Relaxed structures: SrCu2Se2

Films of SrCu2Se2 with (11-20) faces were cut to different thicknesses. Each has the bulk's composition, and bare surfaces. Indices refer to the conventional cell of the ordered crystal (P-3m1). The in-plane lattice was held at the bulk's, and all atoms relaxed.

SrCu2Se2 (P-3m1), relaxed in r2SCAN+D3(BJ):
{"group": "P-3m1", "cell": {"a": 4.129, "c": 6.969}, "sites": [["Cu", "2d", "1/3", "2/3", 0.3706], ["Se", "2d", "1/3", "2/3", 0.7286], ["Sr", "1a", 0, 0, 0]]}

The (11-20) surface of SrCu2Se2 (P-3m1), 4.1 Å film, relaxed in HSE06:
10
Lattice="7.0268 0 0 0 7.2708 0 0 0 15.0543" pbc="T T F"
Se 1.826 1.163 6.391
Se 5.201 6.108 6.391
Sr 0 3.635 6.582
Cu 4.294 0.968 7.065
Cu 2.733 6.303 7.065
Cu 2.733 2.667 7.989
Cu 4.294 4.604 7.989
Sr 0 0 8.473
Se 5.201 2.473 8.663
Se 1.826 4.798 8.663

The (11-20) surface of SrCu2Se2 (P-3m1), 4.1 Å film, relaxed in PBEsol:
10
Lattice="6.9352 0 0 0 7.1163 0 0 0 15.0543" pbc="T T F"
Se 1.809 1.099 6.364
Se 5.127 6.017 6.364
Sr 0 3.558 6.573
Cu 4.247 0.948 7.136
Cu 2.688 6.169 7.136
Cu 2.688 2.61 7.918
Cu 4.247 4.506 7.918
Sr 0 0 8.481
Se 5.127 2.459 8.69
Se 1.809 4.658 8.69

The (11-20) surface of SrCu2Se2 (P-3m1), 4.1 Å film, relaxed in r2SCAN:
10
Lattice="7.0182 0 0 0 7.2057 0 0 0 15.0543" pbc="T T F"
Se 1.828 1.121 6.379
Se 5.19 6.085 6.379
Sr 0 3.603 6.553
Cu 4.284 0.952 7.136
Cu 2.734 6.254 7.136
Cu 2.734 2.651 7.918
Cu 4.284 4.554 7.918
Sr 0 0 8.501
Se 5.19 2.482 8.676
Se 1.828 4.724 8.676

The (11-20) surface of SrCu2Se2 (P-3m1), 4.1 Å film, relaxed in r2SCAN+D3(BJ):
10
Lattice="6.9691 0 0 0 7.1522 0 0 0 15.0543" pbc="T T F"
Se 1.811 1.109 6.362
Se 5.158 6.043 6.362
Sr 0 3.576 6.542
Cu 4.262 0.953 7.129
Cu 2.707 6.2 7.129
Cu 2.707 2.624 7.925
Cu 4.262 4.529 7.925
Sr 0 0 8.512
Se 5.158 2.467 8.692
Se 1.811 4.685 8.692

The (11-20) surface of SrCu2Se2 (P-3m1), 6.2 Å film, relaxed in HSE06:
15
Lattice="7.0268 0 0 0 7.2708 0 0 0 17.1086" pbc="T T F"
Se 1.882 1.191 6.386
Sr 0 3.635 6.398
Se 5.144 6.08 6.386
Cu 4.228 1.011 7.058
Cu 2.799 6.259 7.058
Sr 0 0 8.554
Cu 2.398 2.241 8.554
Se 5.25 2.578 8.554
Se 1.777 4.693 8.554
Cu 4.629 5.03 8.554
Cu 4.228 1.011 10.051
Cu 2.799 6.259 10.051
Se 1.882 1.191 10.723
Sr 0 3.635 10.711
Se 5.144 6.08 10.723

The (11-20) surface of SrCu2Se2 (P-3m1), 6.2 Å film, relaxed in PBEsol:
15
Lattice="6.9352 0 0 0 7.1163 0 0 0 17.1086" pbc="T T F"
Se 1.877 1.134 6.394
Sr 0 3.558 6.394
Se 5.059 5.982 6.394
Cu 4.174 0.989 7.172
Cu 2.761 6.127 7.172
Sr 0 0 8.554
Cu 2.352 2.141 8.554
Se 5.181 2.592 8.554
Se 1.754 4.524 8.554
Cu 4.583 4.975 8.554
Cu 4.174 0.989 9.937
Cu 2.761 6.127 9.937
Se 1.877 1.134 10.715
Sr 0 3.558 10.715
Se 5.059 5.982 10.715

The (11-20) surface of SrCu2Se2 (P-3m1), 6.2 Å film, relaxed in r2SCAN:
15
Lattice="7.0182 0 0 0 7.2057 0 0 0 17.1086" pbc="T T F"
Se 1.895 1.156 6.387
Sr 0 3.603 6.369
Se 5.124 6.05 6.387
Cu 4.202 0.999 7.16
Cu 2.816 6.206 7.16
Sr 0 0 8.554
Cu 2.386 2.186 8.554
Se 5.251 2.598 8.554
Se 1.767 4.608 8.554
Cu 4.632 5.02 8.554
Cu 4.202 0.999 9.949
Cu 2.816 6.206 9.949
Se 1.895 1.156 10.721
Sr 0 3.603 10.74
Se 5.124 6.05 10.721

The (11-20) surface of SrCu2Se2 (P-3m1), 6.2 Å film, relaxed in r2SCAN+D3(BJ):
15
Lattice="6.9691 0 0 0 7.1522 0 0 0 17.1086" pbc="T T F"
Se 1.878 1.146 6.38
Sr 0 3.576 6.356
Se 5.091 6.006 6.38
Cu 4.181 0.999 7.152
Cu 2.788 6.153 7.152
Sr 0 0 8.554
Cu 2.377 2.167 8.554
Se 5.22 2.586 8.554
Se 1.749 4.566 8.554
Cu 4.593 4.985 8.554
Cu 4.181 0.999 9.957
Cu 2.788 6.153 9.957
Se 1.878 1.146 10.728
Se 5.091 6.006 10.728
Sr 0 3.576 10.752

The (11-20) surface of SrCu2Se2 (P-3m1), 8.2 Å film, relaxed in r2SCAN+D3(BJ):
20
Lattice="6.9691 0 0 0 7.1522 0 0 0 19.163" pbc="T T F"
Se 1.891 1.179 6.35
Se 5.078 5.973 6.35
Sr 0 3.576 6.458
Cu 4.212 0.977 7.051
Cu 2.757 6.175 7.051
Sr 0 0 8.408
Cu 2.516 2.273 8.47
Cu 4.453 4.879 8.47
Se 5.126 2.49 8.583
Se 1.843 4.662 8.583
Se 1.843 1.086 10.58
Se 5.126 6.066 10.58
Cu 4.453 1.303 10.693
Cu 2.516 5.849 10.693
Sr 0 3.576 10.755
Cu 2.757 2.599 12.112
Cu 4.212 4.553 12.112
Sr 0 0 12.705
Se 5.078 2.397 12.813
Se 1.891 4.755 12.813

The (11-20) surface of SrCu2Se2 (P-3m1), 10.3 Å film, relaxed in HSE06:
25
Lattice="7.0268 0 0 0 7.2708 0 0 0 21.2173" pbc="T T F"
Se 1.88 1.215 6.333
Se 5.147 6.055 6.333
Sr 0 3.635 6.419
Cu 4.247 0.989 6.935
Cu 2.78 6.281 6.935
Sr 0 0 8.427
Cu 2.53 2.328 8.451
Se 5.175 2.497 8.519
Se 1.852 4.773 8.519
Cu 4.497 4.942 8.451
Se 1.885 1.191 10.609
Cu 4.389 1.212 10.609
Sr 0 3.635 10.609
Cu 2.638 6.058 10.609
Se 5.142 6.079 10.609
Se 5.175 2.497 12.699
Se 1.852 4.773 12.699
Sr 0 0 12.79
Cu 2.53 2.328 12.766
Cu 4.497 4.942 12.766
Cu 4.247 0.989 14.282
Cu 2.78 6.281 14.282
Sr 0 3.635 14.798
Se 1.88 1.215 14.884
Se 5.147 6.055 14.884

The (11-20) surface of SrCu2Se2 (P-3m1), 10.3 Å film, relaxed in PBEsol:
25
Lattice="6.9352 0 0 0 7.1163 0 0 0 21.2173" pbc="T T F"
Se 1.871 1.161 6.376
Se 5.064 5.955 6.376
Sr 0 3.558 6.485
Cu 4.192 0.971 7.054
Cu 2.744 6.145 7.054
Sr 0 0 8.473
Cu 2.474 2.228 8.49
Cu 4.461 4.888 8.49
Se 5.076 2.488 8.571
Se 1.859 4.629 8.571
Se 1.892 1.135 10.609
Cu 4.364 1.238 10.609
Sr 0 3.558 10.609
Cu 2.571 5.878 10.609
Se 5.043 5.982 10.609
Se 5.076 2.488 12.646
Se 1.859 4.629 12.646
Sr 0 0 12.745
Cu 2.474 2.228 12.728
Cu 4.461 4.888 12.728
Cu 4.192 0.971 14.163
Cu 2.744 6.145 14.163
Sr 0 3.558 14.732
Se 1.871 1.161 14.841
Se 5.064 5.955 14.841

The (11-20) surface of SrCu2Se2 (P-3m1), 10.3 Å film, relaxed in r2SCAN:
25
Lattice="7.0182 0 0 0 7.2057 0 0 0 21.2173" pbc="T T F"
Se 1.891 1.183 6.347
Se 5.127 6.022 6.347
Sr 0 3.603 6.425
Cu 4.228 0.976 7.023
Cu 2.79 6.23 7.023
Sr 0 0 8.447
Cu 2.515 2.272 8.463
Se 5.149 2.501 8.54
Se 1.869 4.704 8.54
Cu 4.503 4.934 8.463
Se 1.91 1.165 10.609
Cu 4.404 1.232 10.609
Sr 0 3.603 10.609
Cu 2.614 5.974 10.609
Se 5.108 6.041 10.609
Se 5.149 2.501 12.677
Se 1.869 4.704 12.677
Sr 0 0 12.771
Cu 2.515 2.272 12.754
Cu 4.503 4.934 12.754
Cu 4.228 0.976 14.194
Cu 2.79 6.23 14.194
Sr 0 3.603 14.793
Se 1.891 1.183 14.87
Se 5.127 6.022 14.87

The (11-20) surface of SrCu2Se2 (P-3m1), 10.3 Å film, relaxed in r2SCAN+D3(BJ):
25
Lattice="6.9691 0 0 0 7.1522 0 0 0 21.2173" pbc="T T F"
Se 1.875 1.175 6.351
Sr 0 3.576 6.426
Se 5.094 5.977 6.351
Cu 4.205 0.974 7.029
Cu 2.764 6.178 7.029
Sr 0 0 8.457
Cu 2.501 2.249 8.481
Cu 4.469 4.903 8.481
Se 5.116 2.489 8.55
Se 1.854 4.663 8.55
Se 1.892 1.147 10.609
Cu 4.377 1.239 10.609
Sr 0 3.576 10.609
Cu 2.592 5.913 10.609
Se 5.077 6.005 10.609
Cu 2.501 2.249 12.737
Se 5.116 2.489 12.667
Se 1.854 4.663 12.667
Cu 4.469 4.903 12.737
Sr 0 0 12.76
Cu 4.205 0.974 14.189
Cu 2.764 6.178 14.189
Sr 0 3.576 14.792
Se 1.875 1.175 14.866
Se 5.094 5.977 14.866
